Relaxed structures: Ti7V

In Ti7V, every Ti atom was replaced by Sc, Zr or Hf. Each began in the structure of Ti7V, and the atoms and the lattice relaxed within its symmetry.

Hf7V (P-6m2), held on the lattice of Ti7V, spin-polarized, relaxed in PBEsol (VASP):
{"group": "P-6m2", "cell": {"a": 2.872, "c": 18.191}, "sites": [["Hf", "1e", "2/3", "1/3", 0], ["Hf", "2h", "1/3", "2/3", 0.1295], ["Hf", "2h", "1/3", "2/3", 0.389], ["Hf", "2i", "2/3", "1/3", 0.259], ["V", "1f", "2/3", "1/3", 0.5]]}
